Cu7Ni2Sn2Sb (P-3m1)

The starting structure is that of Cu3Sn (Fm-3m), with 2/9 of the Cu replaced by Ni and 1/3 of the Sn replaced by Sb in one ordered arrangement.

Structure relaxed by PBEsol in the program VASP.

Computing times, on virtual CPUs of a shared Intel Xeon server
Method | k-points | One run
PBEsol (VASP) | 9×9×3 | 1.7 min on 4 CPUs
One run is the wall time to compute the 12-atom cell from scratch, at fixed geometry with those k-points, plus any analysis of its bands, orbitals and charges, which differs between methods.

A machine-learned potential finds that this structure, once disturbed, distorts and gains at least 43 meV per atom. The properties listed below are for a state with no moment on Ni. The density of states is a broadened average over interpolated bands, and can be 20% or more from the value at the Fermi level itself.

The crystal is trigonal, P-3m1 (No. 164), with a = 4.243 Å, c = 10.465 Å. Its sites are Ni 2c (0, 0, 0.2529); Cu 1a (0, 0, 0), 2d (2/3, 1/3, 0.0825), 2d (2/3, 1/3, 0.3281), 2d (1/3, 2/3, 0.4130); Sn 2d (1/3, 2/3, 0.1680); Sb 1b (0, 0, 1/2).

Formation energy (eV/atom): PBEsol gives −0.009
Volume per atom (Å³): PBEsol gives 13.59
Density of states within 0.4 eV of E_F (states/eV per atom): PBEsol gives 0.31

It has no band gap in PBEsol, and the states at the Fermi level are mainly Ni d and Cu d.